Re2Ag (Fmmm)

This crystal was built from W2Ag (Fmmm; itself made from W by substitution) by replacing W by Re.

VASP relaxed the cell in PBEsol, with PBE PAW potentials (Ag, Re), a 450 eV cutoff, Gaussian smearing of 0.1 eV. A copy was also relaxed with the machine-learned potential PET-OMAD-S.

Computing times, on virtual CPUs of a shared server
Method | k-points | One run
PBEsol (VASP) | 15×15×15 | 2.3 min on 1 CPU
LAK (VASP) | 15×15×15 | 4.6 min on 2 CPUs
PET-OMAD-S | n/a | under 1 s on 1 CPU
One run is the wall time to compute the 3-atom cell from scratch, at fixed geometry with those k-points, plus any analysis of its bands, orbitals and charges, which differs between methods.

A machine-learned potential finds that this structure, once disturbed, distorts and gains at least 187 meV per atom. The plasma energy is the unscreened one, from the bands' slopes on the Fermi surface, which was sampled on a fine grid of its own, and not on the k-mesh. It is not the plasmon's energy, which is shifted by transitions between bands. Among metals that have been measured, Drude fits to optical data mostly come within 10% of such values for simple and noble metals. They are up to about 40% lower for transition metals and their compounds, and lower still for strongly correlated ones. The mean over directions is a root mean square. Spin-orbit coupling can matter with Re: in tests on metals with 5d elements, it lowered the plasma energy by 5% typically and 17% at most. The product ρλ of resistivity and mean free path follows from the Fermi surface alone, which was sampled on a fine grid of its own, and not on the k-mesh. It assumes one mean free path λ for all electrons, and gives neither ρ nor λ by itself. The smaller it is, the less resistivity a thin film's or wire's surfaces add. As a guide to real films it is rough: among metals that have been measured, fits to resistivity against thickness match it for some, and are larger for most, at times tenfold. The mean over directions is a harmonic one. Spin-orbit coupling can matter with Re: in tests on W and Pt, it raised ρλ by 10 to 25%.

data_Re2Ag
_symmetry_space_group_name_H-M 'Fmmm'
_symmetry_Int_Tables_number 69
_cell_length_a 2.87
_cell_length_b 4.526
_cell_length_c 14.317
_cell_angle_alpha 90
_cell_angle_beta 90
_cell_angle_gamma 90
loop_
_atom_site_label
_atom_site_fract_x
_atom_site_fract_y
_atom_site_fract_z
Ag1 0 0 0
Re1 0 0 0.3248

Formation energy (eV/atom): PBEsol gives 0.465, PET-OMAD-S gives 0.424
Volume per atom (Å³): PBEsol gives 15.50, PET-OMAD-S gives 15.42
Drude plasma energy (mean over directions), in eV: PBEsol gives 7.24
Resistivity times mean free path, ρλ (mean over directions), in 10⁻¹⁶ Ω m²: PBEsol gives 6.96

It has no band gap in PBEsol, and the states at the Fermi level are mainly Re d.

At 0 K, PBEsol finds it unstable, with imaginary vibration at the zone centre (down to 64i cm⁻¹). In PBEsol it is unstable against its elements.